Relaxed structures: TiSi

Films of TiSi with (100) faces were cut to different thicknesses. Each has the bulk's composition, and bare surfaces. The in-plane lattice was held at the bulk's, and all atoms relaxed.

The (100) surface of TiSi (Cmmm), 9.1 Å film, relaxed in PBEsol (VASP):
10
Lattice="3.7867 0 0 0 4.1009 0 0 0 20.2615" pbc="T T F"
Ti 0 1.842 6.469
Si 1.893 3.893 6.478
Si 1.893 1.842 8.261
Ti 0 3.893 8.365
Ti 0 1.842 10.131
Si 1.893 3.893 10.131
Ti 0 3.893 11.897
Si 1.893 1.842 12.001
Ti 0 1.842 13.793
Si 1.893 3.893 13.784

The (100) surface of TiSi (Cmmm), 12.7 Å film, relaxed in PBEsol (VASP):
14
Lattice="3.7867 0 0 0 4.1009 0 0 0 23.8923" pbc="T T F"
Ti 0 1.842 6.495
Si 1.893 3.893 6.505
Si 1.893 1.842 8.261
Ti 0 3.893 8.375
Ti 0 1.842 10.123
Si 1.893 3.893 10.14
Si 1.893 1.842 11.946
Ti 0 3.893 11.946
Ti 0 1.842 13.769
Si 1.893 3.893 13.752
Ti 0 3.893 15.517
Si 1.893 1.842 15.631
Ti 0 1.842 17.398
Si 1.893 3.893 17.387

The (100) surface of TiSi (Cmmm), 16.3 Å film, relaxed in PBEsol (VASP):
18
Lattice="3.7867 0 0 0 4.1009 0 0 0 27.5231" pbc="T T F"
Ti 0 1.842 6.498
Si 1.893 3.893 6.511
Si 1.893 1.842 8.265
Ti 0 3.893 8.377
Ti 0 1.842 10.13
Si 1.893 3.893 10.147
Si 1.893 1.842 11.941
Ti 0 3.893 11.951
Ti 0 1.842 13.762
Si 1.893 3.893 13.762
Si 1.893 1.842 15.582
Ti 0 3.893 15.572
Ti 0 1.842 17.393
Si 1.893 3.893 17.376
Ti 0 3.893 19.146
Si 1.893 1.842 19.258
Ti 0 1.842 21.025
Si 1.893 3.893 21.012
